Relaxed structures: VMoSeTe3

Biaxial strain was applied to a sheet of VMoSeTe3 in its plane. Positive strain is tensile. Only the atoms relaxed in the strained cells.

A sheet of VMoSeTe3, +1.2% biaxial strain in its plane, spin-polarized, relaxed in PBEsol (GPAW):
6
Lattice="3.4591 0 0 0 6.0353 0 0 0 16.6539" pbc="T T F"
Te 1.73 1.016 6.525
Te 0 3.985 6.582
V 0 1.958 8.361
Mo 1.73 5.052 8.354
Se 1.73 1.039 9.877
Te 0 3.987 10.14

A sheet of VMoSeTe3, +2.4% biaxial strain in its plane, spin-polarized, relaxed in PBEsol (GPAW):
6
Lattice="3.5001 0 0 0 6.1068 0 0 0 16.6539" pbc="T T F"
Te 1.75 1.027 6.532
Te 0 4.032 6.609
V 0 1.966 8.362
Mo 1.75 5.126 8.359
Se 1.75 1.055 9.858
Te 0 4.034 10.117
